Relaxed structures: In3GaAl4P8

In In3GaAl4P8, one Ga atom in 4 was replaced by Si or Zn. All runs used one cell of 64 atoms, in which the atoms and the lattice relaxed.

Si substituting for Ga in In3GaAl4P8 (P3m1), 1 in 4, spin-polarized, relaxed in r2SCAN:
{"group": "P3m1", "cell": {"a": 7.955, "c": 26.109}, "sites": [["Al", "1a", 0, 0, 0.7599], ["Al", "1a", 0, 0, 0.9981], ["Al", "1c", "2/3", "1/3", 0.3716], ["Al", "1c", "2/3", "1/3", 0.8791], ["Al", "3d", 0.0002, 0.5001, 0.7595], ["Al", "3d", 0.0012, 0.5006, 0], ["Al", "3d", 0.1669, 0.3338, 0.8796], ["Al", "3d", 0.167, 0.3339, 0.3706], ["Ga", "3d", 0.1651, 0.3301, 0.1174], ["In", "1a", 0, 0, 0.2436], ["In", "1a", 0, 0, 0.4966], ["In", "1c", "2/3", "1/3", 0.6316], ["In", "3d", 0.0004, 0.5002, 0.4971], ["In", "3d", 0.1665, 0.333, 0.6317], ["In", "3d", 0.5015, 0.003, 0.2425], ["P", "1a", 0, 0, 0.1463], ["P", "1a", 0, 0, 0.3985], ["P", "1a", 0, 0, 0.6693], ["P", "1a", 0, 0, 0.9073], ["P", "1c", "2/3", "1/3", 0.0306], ["P", "1c", "2/3", "1/3", 0.2812], ["P", "1c", "2/3", "1/3", 0.5343], ["P", "1c", "2/3", "1/3", 0.788], ["P", "3d", 0, 0.5, 0.669], ["P", "3d", 0.0004, 0.5002, 0.3991], ["P", "3d", 0.166, 0.332, 0.0267], ["P", "3d", 0.1664, 0.3328, 0.5344], ["P", "3d", 0.1669, 0.3339, 0.7883], ["P", "3d", 0.1675, 0.3351, 0.2798], ["P", "3d", 0.5007, 0.0014, 0.9086], ["P", "3d", 0.5047, 0.0094, 0.1442], ["Si", "1c", "2/3", "1/3", 0.1185]]}

Si substituting for Ga in In3GaAl4P8 (P3m1), 1 in 4, spin-polarized, relaxed in PBEsol:
{"group": "P3m1", "cell": {"a": 7.934, "c": 25.988}, "sites": [["Al", "1a", 0, 0, 0.7602], ["Al", "1a", 0, 0, 0.9981], ["Al", "1c", "2/3", "1/3", 0.372], ["Al", "1c", "2/3", "1/3", 0.8791], ["Al", "3d", 0.0003, 0.5001, 0.7597], ["Al", "3d", 0.0012, 0.5006, 0.0002], ["Al", "3d", 0.167, 0.334, 0.8799], ["Al", "3d", 0.167, 0.3341, 0.3707], ["Ga", "3d", 0.164, 0.328, 0.1173], ["In", "1a", 0, 0, 0.244], ["In", "1a", 0, 0, 0.4965], ["In", "1c", "2/3", "1/3", 0.6315], ["In", "3d", 0.0005, 0.5002, 0.4972], ["In", "3d", 0.1664, 0.3329, 0.6316], ["In", "3d", 0.5018, 0.0036, 0.2423], ["P", "1a", 0, 0, 0.1466], ["P", "1a", 0, 0, 0.3984], ["P", "1a", 0, 0, 0.6692], ["P", "1a", 0, 0, 0.9071], ["P", "1c", "2/3", "1/3", 0.0304], ["P", "1c", "2/3", "1/3", 0.2813], ["P", "1c", "2/3", "1/3", 0.5342], ["P", "1c", "2/3", "1/3", 0.7878], ["P", "3d", 0.0001, 0.5, 0.6688], ["P", "3d", 0.0005, 0.5003, 0.3992], ["P", "3d", 0.1658, 0.3315, 0.0266], ["P", "3d", 0.1663, 0.3326, 0.5343], ["P", "3d", 0.167, 0.3339, 0.7883], ["P", "3d", 0.1679, 0.3357, 0.2796], ["P", "3d", 0.5008, 0.0016, 0.9086], ["P", "3d", 0.5047, 0.0095, 0.144], ["Si", "1c", "2/3", "1/3", 0.1183]]}

Si substituting for Ga in In3GaAl4P8 (P3m1), 1 in 4, spin-polarized, relaxed in r2SCAN+D3(BJ):
{"group": "P3m1", "cell": {"a": 7.918, "c": 26.0}, "sites": [["Al", "1a", 0, 0, 0.7601], ["Al", "1a", 0, 0, 0.9982], ["Al", "1c", "2/3", "1/3", 0.3716], ["Al", "1c", "2/3", "1/3", 0.8791], ["Al", "3d", 0.0002, 0.5001, 0.7596], ["Al", "3d", 0.0011, 0.5006, 0], ["Al", "3d", 0.1669, 0.3339, 0.8796], ["Al", "3d", 0.167, 0.3339, 0.3706], ["Ga", "3d", 0.1651, 0.3302, 0.1174], ["In", "1a", 0, 0, 0.2435], ["In", "1a", 0, 0, 0.4964], ["In", "1c", "2/3", "1/3", 0.6315], ["In", "3d", 0.0004, 0.5002, 0.497], ["In", "3d", 0.1665, 0.333, 0.6316], ["In", "3d", 0.5015, 0.0029, 0.2423], ["P", "1a", 0, 0, 0.1462], ["P", "1a", 0, 0, 0.3984], ["P", "1a", 0, 0, 0.6695], ["P", "1a", 0, 0, 0.9073], ["P", "1c", "2/3", "1/3", 0.0305], ["P", "1c", "2/3", "1/3", 0.2812], ["P", "1c", "2/3", "1/3", 0.5343], ["P", "1c", "2/3", "1/3", 0.788], ["P", "3d", 0, 0.5, 0.6691], ["P", "3d", 0.0004, 0.5002, 0.3991], ["P", "3d", 0.166, 0.332, 0.0268], ["P", "3d", 0.1664, 0.3328, 0.5344], ["P", "3d", 0.1669, 0.3339, 0.7884], ["P", "3d", 0.1676, 0.3352, 0.2798], ["P", "3d", 0.5007, 0.0014, 0.9087], ["P", "3d", 0.5046, 0.0092, 0.1441], ["Si", "1c", "2/3", "1/3", 0.1185]]}

Zn substituting for Ga in In3GaAl4P8 (P3m1), 1 in 4, relaxed in r2SCAN:
{"group": "P3m1", "cell": {"a": 7.928, "c": 26.267}, "sites": [["Al", "1a", 0, 0, 0.7598], ["Al", "1a", 0, 0, 0.9993], ["Al", "1c", "2/3", "1/3", 0.3705], ["Al", "1c", "2/3", "1/3", 0.8796], ["Al", "3d", 0.1666, 0.3332, 0.371], ["Al", "3d", 0.1667, 0.3333, 0.8791], ["Al", "3d", 0.5001, 0.0002, 0.7601], ["Al", "3d", 0.5015, 0.003, 0.9986], ["Ga", "3d", 0.169, 0.338, 0.118], ["In", "1a", 0, 0, 0.2424], ["In", "1a", 0, 0, 0.4967], ["In", "1c", "2/3", "1/3", 0.6315], ["In", "3d", 0.0014, 0.5007, 0.2418], ["In", "3d", 0.1668, 0.3335, 0.6314], ["In", "3d", 0.5001, 0.0002, 0.4965], ["P", "1a", 0, 0, 0.1458], ["P", "1a", 0, 0, 0.3998], ["P", "1a", 0, 0, 0.6692], ["P", "1a", 0, 0, 0.9078], ["P", "1c", "2/3", "1/3", 0.0263], ["P", "1c", "2/3", "1/3", 0.2809], ["P", "1c", "2/3", "1/3", 0.535], ["P", "1c", "2/3", "1/3", 0.7882], ["P", "3d", 0.0008, 0.5004, 0.9073], ["P", "3d", 0.1665, 0.3331, 0.7879], ["P", "3d", 0.1667, 0.3333, 0.2815], ["P", "3d", 0.1668, 0.3336, 0.5349], ["P", "3d", 0.1671, 0.3341, 0.0271], ["P", "3d", 0.5, 0, 0.6694], ["P", "3d", 0.5001, 0.0002, 0.3996], ["P", "3d", 0.5008, 0.0016, 0.146], ["Zn", "1c", "2/3", "1/3", 0.1165]]}

Zn substituting for Ga in In3GaAl4P8 (P3m1), 1 in 4, relaxed in PBEsol:
{"group": "P3m1", "cell": {"a": 7.906, "c": 26.155}, "sites": [["Al", "1a", 0, 0, 0.7599], ["Al", "1a", 0, 0, 0.9996], ["Al", "1c", "2/3", "1/3", 0.3705], ["Al", "1c", "2/3", "1/3", 0.8799], ["Al", "3d", 0.1666, 0.3332, 0.3711], ["Al", "3d", 0.1666, 0.3332, 0.8793], ["Al", "3d", 0.5001, 0.0003, 0.7602], ["Al", "3d", 0.5015, 0.003, 0.9988], ["Ga", "3d", 0.1692, 0.3383, 0.1183], ["In", "1a", 0, 0, 0.2422], ["In", "1a", 0, 0, 0.4966], ["In", "1c", "2/3", "1/3", 0.6313], ["In", "3d", 0.0013, 0.5007, 0.2416], ["In", "3d", 0.1668, 0.3336, 0.6313], ["In", "3d", 0.5001, 0.0002, 0.4964], ["P", "1a", 0, 0, 0.1456], ["P", "1a", 0, 0, 0.3999], ["P", "1a", 0, 0, 0.669], ["P", "1a", 0, 0, 0.9079], ["P", "1c", "2/3", "1/3", 0.0267], ["P", "1c", "2/3", "1/3", 0.2807], ["P", "1c", "2/3", "1/3", 0.5349], ["P", "1c", "2/3", "1/3", 0.7882], ["P", "3d", 0.0009, 0.5005, 0.9073], ["P", "3d", 0.1665, 0.333, 0.7878], ["P", "3d", 0.1667, 0.3334, 0.2812], ["P", "3d", 0.1668, 0.3336, 0.5348], ["P", "3d", 0.1671, 0.3343, 0.0272], ["P", "3d", 0.5, 0, 0.6693], ["P", "3d", 0.5001, 0.0002, 0.3996], ["P", "3d", 0.5015, 0.003, 0.1458], ["Zn", "1c", "2/3", "1/3", 0.1168]]}

Zn substituting for Ga in In3GaAl4P8 (P3m1), 1 in 4, relaxed in r2SCAN+D3(BJ):
{"group": "P3m1", "cell": {"a": 7.891, "c": 26.16}, "sites": [["Al", "1a", 0, 0, 0.76], ["Al", "1a", 0, 0, 0.9993], ["Al", "1c", "2/3", "1/3", 0.3705], ["Al", "1c", "2/3", "1/3", 0.8797], ["Al", "3d", 0.1666, 0.3332, 0.371], ["Al", "3d", 0.1666, 0.3333, 0.8792], ["Al", "3d", 0.5001, 0.0002, 0.7602], ["Al", "3d", 0.5015, 0.0029, 0.9986], ["Ga", "3d", 0.169, 0.338, 0.118], ["In", "1a", 0, 0, 0.2422], ["In", "1a", 0, 0, 0.4966], ["In", "1c", "2/3", "1/3", 0.6314], ["In", "3d", 0.0013, 0.5007, 0.2416], ["In", "3d", 0.1668, 0.3335, 0.6314], ["In", "3d", 0.5001, 0.0002, 0.4963], ["P", "1a", 0, 0, 0.1457], ["P", "1a", 0, 0, 0.3998], ["P", "1a", 0, 0, 0.6694], ["P", "1a", 0, 0, 0.9079], ["P", "1c", "2/3", "1/3", 0.0263], ["P", "1c", "2/3", "1/3", 0.2809], ["P", "1c", "2/3", "1/3", 0.535], ["P", "1c", "2/3", "1/3", 0.7883], ["P", "3d", 0.0009, 0.5004, 0.9073], ["P", "3d", 0.1665, 0.333, 0.788], ["P", "3d", 0.1667, 0.3333, 0.2815], ["P", "3d", 0.1668, 0.3336, 0.535], ["P", "3d", 0.1671, 0.3342, 0.0271], ["P", "3d", 0.5, 0, 0.6696], ["P", "3d", 0.5001, 0.0002, 0.3996], ["P", "3d", 0.5009, 0.0018, 0.1458], ["Zn", "1c", "2/3", "1/3", 0.1165]]}
